Computed properties of Nb2PtCu (I4/mmm)

Nb2PtCu was built from Nb2PtNi (I4/mmm) by replacing Ni by Cu.

The DFT code relaxed the cell in r2SCAN, with the DFT code's soft PAW datasets, plane waves to 500 eV, Gaussian smearing of 0.1 eV. A copy was also relaxed with the hybrid HSE06.

Computing times, on virtual CPUs of a shared AMD EPYC server
Method | k-points | One run
r2SCAN | 13×13×13 | 59 s on 1 CPU
HSE06 | 11×11×11 | 46 s on 8 CPUs
One run is the wall time to compute the 4-atom cell from scratch, at fixed geometry with those k-points, plus any analysis of its bands, orbitals and charges, which differs between methods.

The plasma energy is the unscreened one, from the bands' slopes on the Fermi surface, which was sampled on a fine grid of its own, and not on the k-mesh. It is not the plasmon's energy, which is shifted by transitions between bands. Among metals that have been measured, Drude fits to optical data mostly come within 10% of such values for simple and noble metals. They are up to about 40% lower for transition metals and their compounds, and lower still for strongly correlated ones. The mean over directions is a root mean square. Spin-orbit coupling can matter with Pt: in tests on metals with 5d elements, it lowered the plasma energy by 5% typically and 17% at most. The resistivity is only the part that phonons cause in a perfect, ordered crystal, by the Boltzmann equation with harmonic phonons and no thermal expansion. In tests, half of 74 compounds measured 1.1 to 2 times r2SCAN's value, or 1.2 to 2.1 times PBEsol's, in part from their defects. A quarter measured more, carbides often several times as much, and a few about a third less than was computed. Spin-orbit coupling is left out, and can matter with Pt: in tests with Ta, W, Re, Ir and Pt, leaving it out put the resistivity 4 to 36% low. The mean over directions is the inverse of the mean conductivity, and is near a polycrystal's value. HSE06 tends to make a metal's bands too wide and its moments too large, so a GGA is often nearer to measurement.

The crystal is tetragonal (I4/mmm). Its primitive cell in fractional coordinates:
a, b, c = 4.926, 4.926, 4.926 Å; α, β, γ = 133.3°, 133.3°, 68.18°
Cu 0 0 0
Nb 0.75 0.25 0.5
Nb 0.25 0.75 0.5
Pt 0.5 0.5 0

Method | Formation energy (eV/atom) | Volume per atom (Å³) | Resistivity from phonons at 300 K (mean over directions), in μΩ cm | Drude plasma energy (mean over directions), in eV
r2SCAN | −0.312 | 15.55 | 13.8 | 6.48
HSE06 | −0.303 | 15.49 | n/a | n/a

It has no band gap in r2SCAN. It has none in HSE06 either.

At 0 K, r2SCAN finds no imaginary vibration in a supercell of 500 atoms.